Relaxed structures: ZrNi2In5

In ZrNi2In5, one Ni atom in 8 was replaced by Fe or Co. All runs used one cell of 32 atoms, in which the atoms and the lattice relaxed.

ZrNi2In5 (C2/m), relaxed in r2SCAN:
{"group": "C2/m", "cell": {"a": 6.137, "b": 6.134, "c": 8.51, "beta": 111.1}, "sites": [["In", "2b", 0, 0.5, 0], ["In", "8j", 0.1011, 0.25, 0.7026], ["Ni", "4i", 0.2414, 0, 0.4819], ["Zr", "2a", 0, 0, 0]]}

ZrNi2In5 (C2/m), relaxed in PBEsol:
{"group": "C2/m", "cell": {"a": 6.097, "b": 6.094, "c": 8.44, "beta": 111.15}, "sites": [["In", "2b", 0, 0.5, 0], ["In", "8j", 0.1018, 0.25, 0.7039], ["Ni", "4i", 0.2417, 0, 0.4826], ["Zr", "2a", 0, 0, 0]]}

ZrNi2In5 (C2/m), relaxed in HISS:
{"group": "C2/m", "cell": {"a": 6.12, "b": 6.117, "c": 8.437, "beta": 111.23}, "sites": [["In", "2b", 0, 0.5, 0], ["In", "8j", 0.1009, 0.2499, 0.702], ["Ni", "4i", 0.2403, 0, 0.4798], ["Zr", "2a", 0, 0, 0]]}

ZrNi2In5 (C2/m), relaxed in HSE06:
{"group": "C2/m", "cell": {"a": 6.145, "b": 6.142, "c": 8.482, "beta": 111.2}, "sites": [["In", "2b", 0, 0.5, 0], ["In", "8j", 0.1011, 0.25, 0.7026], ["Ni", "4i", 0.2405, 0, 0.4801], ["Zr", "2a", 0, 0, 0]]}

Fe substituting for Ni in ZrNi2In5 (C2/m), 1 in 8, spin-polarized, relaxed in r2SCAN:
32
Lattice="-2.1705 -2.1705 7.9616 8.6869 0.001 0.0016 0.001 8.6869 0.0016" pbc="T T T"
Zr 0.002 0.002 0.004
Zr 4.342 0.002 0.011
In 2.17 2.17 0.001
In 6.516 2.172 0.004
Zr 0.002 4.342 0.011
Zr 4.341 4.341 0.001
In 2.172 6.516 0.004
In 2.17 0.002 2.374
In 6.52 -0.001 2.368
In 0.002 2.17 2.374
In 4.344 2.158 2.36
In 2.158 4.344 2.36
In 6.529 4.347 2.354
In -0.001 6.52 2.368
In 4.347 6.529 2.354
Ni 0 0 3.846
Ni 4.35 -0.004 3.839
Ni -0.004 4.35 3.839
Fe 4.345 4.345 3.86
Ni 2.154 2.154 4.125
Ni 6.536 2.155 4.125
Ni 2.155 6.536 4.125
Ni 6.534 6.534 4.123
In 2.174 0.001 5.605
In 6.516 0.001 5.607
In 0.001 2.174 5.605
In 4.346 2.153 5.589
In 2.153 4.346 5.589
In 6.536 4.345 5.593
In 0.001 6.516 5.607
In 4.345 6.536 5.593
In 4.346 4.346 7.931

Fe substituting for Ni in ZrNi2In5 (C2/m), 1 in 8, spin-polarized, relaxed in PBEsol:
32
Lattice="-2.153 -2.153 7.8978 8.6177 0.0007 0.0017 0.0007 8.6177 0.0017" pbc="T T T"
Zr 0.002 0.002 0.009
Zr 4.307 0.003 0.02
Zr 0.003 4.307 0.02
Zr 4.306 4.306 0.01
In 2.153 0.002 2.342
In 6.467 0 2.343
In 4.309 2.144 2.331
In 0.002 2.153 2.342
In 2.144 4.309 2.331
In 6.474 4.31 2.331
In 0 6.467 2.343
In 4.31 6.474 2.331
Ni 0.002 0.002 3.816
Ni 4.311 -0.001 3.822
Ni -0.001 4.311 3.822
Fe 4.309 4.309 3.799
Ni 2.153 2.153 4.081
Ni 6.467 2.154 4.084
Ni 2.154 6.467 4.084
Ni 6.465 6.465 4.087
In 2.159 0.002 5.564
In 6.462 0.002 5.566
In 0.002 2.159 5.564
In 4.31 2.158 5.557
In 2.158 4.31 5.557
In 6.462 4.309 5.562
In 0.002 6.462 5.566
In 4.309 6.462 5.562
In 0 0 7.89
In 4.312 0.001 7.895
In 0.001 4.312 7.895
In 4.313 4.313 7.892

Fe substituting for Ni in ZrNi2In5 (C2/m), 1 in 8, spin-polarized, relaxed in HISS (doubtful):
32
Lattice="-2.1661 -2.1661 7.883 8.6833 -0.0157 0.0009 -0.0157 8.6833 0.0009" pbc="T T T"
In 6.512 2.156 0.017
Zr 4.334 4.334 0.01
In 2.156 6.512 0.017
Zr 8.667 8.667 0.001
In 4.341 2.13 2.319
In 2.13 4.341 2.319
In 6.539 4.327 2.316
In 4.327 6.539 2.316
In 2.166 0.004 2.356
In 6.515 -0.022 2.355
In 0.004 2.166 2.356
In -0.022 6.515 2.355
Ni -0.001 -0.001 3.782
Ni 4.34 -0.008 3.786
Ni -0.008 4.34 3.786
Fe 4.335 4.335 3.852
Ni 2.211 2.211 4.112
Ni 6.514 2.158 4.092
Ni 2.158 6.514 4.092
Ni 6.457 6.457 4.104
In 2.158 0.006 5.523
In 6.528 -0.022 5.52
In 0.006 2.158 5.523
In -0.022 6.528 5.52
In 4.361 2.096 5.567
In 6.574 4.311 5.566
In 2.096 4.361 5.567
In 4.311 6.574 5.566
In 4.336 4.336 7.842
Zr 2.172 -2.17 7.879
In -0.002 -0.002 7.862
Zr -2.17 2.172 7.879

Fe substituting for Ni in ZrNi2In5 (C2/m), 1 in 8, spin-polarized, relaxed in HSE06 (doubtful):
32
Lattice="-2.1737 -2.1737 7.9215 8.7164 -0.0175 0.0011 -0.0175 8.7164 0.0011" pbc="T T T"
Zr 4.354 -0.004 0
In 6.537 2.163 0.014
Zr 4.349 4.349 0.011
Zr -0.004 4.354 0
In 2.163 6.537 0.014
In 4.359 2.141 2.329
In 6.56 4.341 2.326
In 2.141 4.359 2.329
In 4.341 6.56 2.326
In 2.175 0.004 2.362
In 6.54 -0.023 2.361
In 0.004 2.175 2.362
In -0.023 6.54 2.361
Ni -0.001 -0.001 3.803
Ni 4.357 -0.009 3.807
Ni -0.009 4.357 3.807
Fe 4.351 4.351 3.863
Ni 2.217 2.217 4.131
Ni 6.546 2.158 4.109
Ni 2.158 6.546 4.109
Ni 6.481 6.481 4.124
In 2.17 0.007 5.558
In 6.55 -0.024 5.556
In 4.379 2.112 5.592
In 0.007 2.17 5.558
In 6.589 4.324 5.594
In 2.112 4.379 5.592
In -0.024 6.55 5.556
In 4.324 6.589 5.594
In -0.002 -0.002 7.903
In 4.351 4.351 7.883
Zr 6.524 6.524 7.922

Co substituting for Ni in ZrNi2In5 (C2/m), 1 in 8, relaxed in r2SCAN:
32
Lattice="-2.1664 -2.1664 7.9599 8.6633 0.0008 -0.0004 0.0008 8.6633 -0.0004" pbc="T T T"
Zr 0.002 0.002 0.006
Zr 4.331 0.001 0.018
Zr 0.001 4.331 0.018
Zr 4.331 4.331 0.011
In 6.5 6.5 0.015
In 2.164 0 2.368
In 6.5 0 2.377
In 0 2.164 2.368
In 4.333 2.165 2.365
In 2.165 4.333 2.365
In 6.499 4.333 2.373
In 0 6.5 2.377
In 4.333 6.499 2.373
Ni 0.005 0.005 3.841
Ni 4.329 0.004 3.844
Ni 0.004 4.329 3.844
Co 4.329 4.329 3.799
Ni 2.179 2.179 4.111
Ni 6.484 2.178 4.118
Ni 2.178 6.484 4.118
Ni 6.483 6.483 4.124
In 2.169 0.002 5.585
In 6.493 0.001 5.587
In 0.002 2.169 5.585
In 4.33 2.183 5.59
In 2.183 4.33 5.59
In 6.479 4.329 5.592
In 0.001 6.493 5.587
In 4.329 6.479 5.592
In -0.001 -0.001 7.942
In 4.333 -0.001 7.953
In -0.001 4.333 7.953

Co substituting for Ni in ZrNi2In5 (C2/m), 1 in 8, relaxed in PBEsol:
32
Lattice="-2.1523 -2.1523 7.8931 8.6068 0.0009 -0.0004 0.0009 8.6068 -0.0004" pbc="T T T"
Zr 0.002 0.002 0.005
Zr 4.302 0.001 0.017
Zr 0.001 4.302 0.017
Zr 4.303 4.303 0.011
In 6.457 6.457 0.013
In 2.15 0 2.337
In 6.457 0 2.345
In 0 2.15 2.337
In 4.305 2.151 2.335
In 2.151 4.305 2.335
In 6.457 4.304 2.342
In 0 6.457 2.345
In 4.304 6.457 2.342
Ni 0.004 0.004 3.815
Ni 4.301 0.004 3.818
Ni 0.004 4.301 3.818
Co 4.301 4.301 3.77
Ni 2.16 2.16 4.071
Ni 6.446 2.16 4.079
Ni 2.16 6.446 4.079
Ni 6.445 6.445 4.084
In 2.155 0.002 5.551
In 6.451 0.001 5.553
In 0.002 2.155 5.551
In 4.301 2.169 5.551
In 2.169 4.301 5.551
In 6.436 4.301 5.553
In 4.301 6.436 5.553
In 0.001 6.451 5.553
In -0.001 -0.001 7.879
In 4.304 -0.001 7.887
In -0.001 4.304 7.887

Co substituting for Ni in ZrNi2In5 (C2/m), 1 in 8, relaxed in HISS:
32
Lattice="-2.1602 -2.1602 7.8891 8.6369 0.0009 -0.0008 0.0009 8.6369 -0.0008" pbc="T T T"
Zr 0.005 0.005 0.006
Zr 4.315 0.003 0.013
Zr 0.003 4.315 0.013
Zr 4.316 4.316 0.002
In 6.48 6.48 0.023
In 4.318 2.163 2.35
In 2.163 4.318 2.35
In 2.158 0.003 2.35
In 6.479 0.001 2.361
In 0.003 2.158 2.35
In 6.475 4.318 2.357
In 0.001 6.479 2.361
In 4.318 6.475 2.357
Ni 0.005 0.005 3.783
Ni 4.316 0.003 3.789
Ni 0.003 4.316 3.789
Co 4.318 4.318 3.793
Ni 2.204 2.204 4.087
Ni 6.433 2.201 4.096
Ni 2.201 6.433 4.096
Ni 6.431 6.431 4.101
In 2.156 0.001 5.511
In 6.479 0 5.515
In 0.001 2.156 5.511
In 0 6.479 5.515
In 4.316 2.165 5.553
In 2.165 4.316 5.553
In 6.47 4.315 5.557
In 4.315 6.47 5.557
In 0 0 7.848
In 4.318 0 7.882
In 0 4.318 7.882

Co substituting for Ni in ZrNi2In5 (C2/m), 1 in 8, relaxed in HSE06:
32
Lattice="-2.1694 -2.1694 7.9299 8.6721 0.0008 -0.0013 0.0008 8.6721 -0.0013" pbc="T T T"
Zr 0.003 0.003 0.006
Zr 4.334 0.002 0.019
Zr 0.002 4.334 0.019
Zr 4.335 4.335 0.008
In 6.507 6.507 0.022
In 2.166 0.001 2.357
In 6.507 -0.001 2.37
In 0.001 2.166 2.357
In 4.336 2.171 2.357
In 2.171 4.336 2.357
In 6.502 4.337 2.367
In -0.001 6.507 2.37
In 4.337 6.502 2.367
Ni 0.007 0.007 3.811
Ni 4.332 0.005 3.812
Ni 0.005 4.332 3.812
Co 4.333 4.333 3.78
Ni 2.196 2.196 4.106
Ni 6.473 2.194 4.115
Ni 2.194 6.473 4.115
Ni 6.473 6.473 4.124
In 2.169 0.001 5.553
In 6.501 0.001 5.555
In 0.001 2.169 5.553
In 4.333 2.184 5.574
In 2.184 4.333 5.574
In 6.486 4.332 5.578
In 0.001 6.501 5.555
In 4.332 6.486 5.578
In -0.001 -0.001 7.897
In 4.336 -0.002 7.922
In -0.002 4.336 7.922
